Computed properties of Sr2NiCu (R3m)

This crystal was built from Sr2AuCu (R3m) by replacing Au by Ni.

Structure relaxed by r2SCAN in our DFT code. Relaxed separately: PBEsol (our DFT code).

Computing times, on virtual CPUs of a shared AMD EPYC server
Method | k-points | One run
r2SCAN (our DFT code) | 10×10×10 | 63 s on 1 CPU
PBEsol (our DFT code) | 10×10×10 | 46 s on 1 CPU
rSCAN (VASP) | 10×10×10 | not given
HSE06 (our DFT code) | 8×8×8 | 65 s on 6 CPUs
One run is the wall time to compute the 4-atom cell from scratch, at fixed geometry with those k-points, plus any analysis of its bands, orbitals and charges, which differs between methods.

The properties listed below are for a state with no moment on Ni. The plasma energy is the unscreened one, from the bands' slopes on the Fermi surface, which was sampled on a fine grid of its own, and not on the k-mesh. It is not the plasmon's energy, which is shifted by transitions between bands. Among metals that have been measured, Drude fits to optical data mostly come within 10% of such values for simple and noble metals. They are up to about 40% lower for transition metals and their compounds, and lower still for strongly correlated ones. The mean over directions is a root mean square. The resistivity is only the part that phonons cause in a perfect, ordered crystal, by the Boltzmann equation with harmonic phonons and no thermal expansion. In tests, half of 74 compounds measured 1.1 to 2 times r2SCAN's value, or 1.2 to 2.1 times PBEsol's, in part from their defects. A quarter measured more, carbides often several times as much, and a few about a third less than was computed. The mean over directions is the inverse of the mean conductivity, and is near a polycrystal's value.

The crystal is trigonal (R3m). Its primitive cell in fractional coordinates:
a, b, c = 4.19, 4.19, 8.239 Å; α, β, γ = 90°, 104.73°, 120°
Cu 0.1621 0.5811 0.7432
Sr 0.9965 0.9982 0.9947
Sr 0.6606 0.8303 0.4909
Ni 0.4948 0.2474 0.7422

Method | Formation energy (eV/atom) | Volume per atom (Å³) | Resistivity from phonons at 300 K (mean over directions), in μΩ cm | Drude plasma energy (mean over directions), in eV
r2SCAN | −0.043 | 29.94 | 11.5 | 3.99
PBEsol | −0.051 | 28.76 | 12.1 | 3.85

It has no band gap in r2SCAN. It has none in HSE06 either.

At 0 K, r2SCAN finds no imaginary vibration in a supercell of 256 atoms.